Relaxed structures: TaSiC2

In TaSiC2, one C atom in 14 (next to 3 Si and 1 Ta) was replaced by N or P. All runs used one cell of 28 atoms, in which the atoms and the lattice relaxed.

N substituting for C (next to 3 Si and 1 Ta) in TaSiC2 (R3m), 1 in 14, relaxed in PBE (VASP):
{"group": "R3", "cell": {"a": 8.445, "c": 16.773}, "sites": [["C", "3a", 0, 0, 0.4904], ["C", "9b", 0.0466, 0.8116, 0.156], ["C", "9b", 0.0507, 0.81, 0.6743], ["C", "9b", 0.1425, 0.4263, 0.0081], ["C", "9b", 0.1465, 0.4316, 0.4899], ["N", "3a", 0, 0, 0.0119], ["Si", "3a", 0, 0, 0.374], ["Si", "9b", 0.0473, 0.8086, 0.042], ["Si", "9b", 0.1441, 0.428, 0.3733], ["Ta", "3a", 0, 0, 0.8797], ["Ta", "9b", 0.0469, 0.8081, 0.5437], ["Ta", "9b", 0.1407, 0.4258, 0.8774]]}

P substituting for C (next to 3 Si and 1 Ta) in TaSiC2 (R3m), 1 in 14, relaxed in PBE (VASP):
{"group": "R3", "cell": {"a": 8.567, "c": 16.946}, "sites": [["C", "3a", 0, 0, 0.49], ["C", "9b", 0.0404, 0.8084, 0.6747], ["C", "9b", 0.0435, 0.7989, 0.1607], ["C", "9b", 0.1311, 0.4201, 0.4873], ["C", "9b", 0.1448, 0.4326, 0.0082], ["P", "3a", 0, 0, 0.0014], ["Si", "3a", 0, 0, 0.3733], ["Si", "9b", 0.053, 0.7835, 0.0484], ["Si", "9b", 0.1379, 0.4293, 0.372], ["Ta", "3a", 0, 0, 0.8574], ["Ta", "9b", 0.054, 0.8172, 0.5453], ["Ta", "9b", 0.1428, 0.4342, 0.8792]]}
